Relaxed structures: La3YO6

In La3YO6, every Y atom was replaced by Al, Sc or Lu. Each began in the structure of La3YO6, and the atoms and the lattice relaxed within its symmetry.

La3LuO6 (P3m1), relaxed in PBE (VASP):
{"group": "P3m1", "cell": {"a": 3.856, "c": 12.149}, "sites": [["La", "1a", 0, 0, 0.8712], ["La", "1c", "2/3", "1/3", 0.1294], ["La", "1c", "2/3", "1/3", 0.6067], ["Lu", "1a", 0, 0, 0.37], ["O", "1a", 0, 0, 0.1934], ["O", "1a", 0, 0, 0.6707], ["O", "1b", "1/3", "2/3", 0.0105], ["O", "1b", "1/3", "2/3", 0.4905], ["O", "1c", "2/3", "1/3", 0.3366], ["O", "1c", "2/3", "1/3", 0.8208]]}

La3ScO6 (P3m1), held on the lattice of La3YO6, relaxed in PBE (VASP):
{"group": "P3m1", "cell": {"a": 3.877, "c": 12.217}, "sites": [["La", "1a", 0, 0, 0.8665], ["La", "1c", "2/3", "1/3", 0.1312], ["La", "1c", "2/3", "1/3", 0.598], ["O", "1a", 0, 0, 0.2001], ["O", "1a", 0, 0, 0.6685], ["O", "1b", "1/3", "2/3", 0.0189], ["O", "1b", "1/3", "2/3", 0.4894], ["O", "1c", "2/3", "1/3", 0.34], ["O", "1c", "2/3", "1/3", 0.8231], ["Sc", "1a", 0, 0, 0.3643]]}
